Computed properties of Co3Ru3Al5Ge (Cmm2)

Co3Ru3Al5Ge was built from Co6Al5Ge (Cmmm) by making a 1 + 1 superlattice of Co and Ru (001) planes (on the ordered crystal's own axes).

How was it computed?
GPAW relaxed the cell in PBEsol, with GPAW's PBE PAW data sets, plane waves to 650 eV, Gaussian smearing of 0.1 eV. That geometry also served for r2SCAN (VASP). A copy was also relaxed with the machine-learned potential MACE-MPA-0.

Computing times, on virtual CPUs of a shared Intel Xeon server
Method | k-points | One run
PBEsol (GPAW) | 9×6×9 | 3.4 min on 8 CPUs
r2SCAN (VASP) | 9×6×9 | not given
v2-sregTM (VASP) | 9×6×9 | not given
MACE-MPA-0 | n/a | under 1 s on 1 CPU
One run is the wall time to compute the 12-atom cell from scratch, at fixed geometry with those k-points, plus any analysis of its bands, orbitals and charges, which differs between methods.

The properties listed below are for a state with no moment on Co. The density of states is a broadened average over interpolated bands, and can be 20% or more from the value at the Fermi level itself.

What does the calculation predict?
Method | Formation energy (eV/atom) | Volume per atom (Å³) | Bulk modulus (GPa) | Density of states within 0.4 eV of E_F (states/eV per atom)
PBEsol | −0.568 | 12.37 | n/a | 0.53
MACE-MPA-0 | −0.573 | 12.68 | 196 | n/a
r2SCAN | n/a | n/a | n/a | 0.44

It has no band gap in PBEsol, and the states at the Fermi level are mainly Co d and Ru d.

What is known of its stability?
At 0 K, MACE-MPA-0 finds no imaginary vibration in a supercell of 24 atoms.

Where are the atoms?
The crystal is orthorhombic (Cmm2). Its primitive cell in extended XYZ format, in Å:
12
Lattice="-4.1335 0 0 0 0 -5.7894 2.0668 -6.2023 0" pbc="T T T"
Al -2.067 0 -0.049
Al 0 -2.069 -0.037
Al -2.067 -4.133 -0.037
Al 0 -2.12 -2.857
Al -2.067 -4.083 -2.857
Ru 0 0 -4.299
Ru 0 -4.164 -4.341
Ru -2.067 -2.038 -4.341
Co 0 0 -1.473
Co -2.067 -2.036 -1.457
Co 0 -4.166 -1.457
Ge -2.067 0 -2.847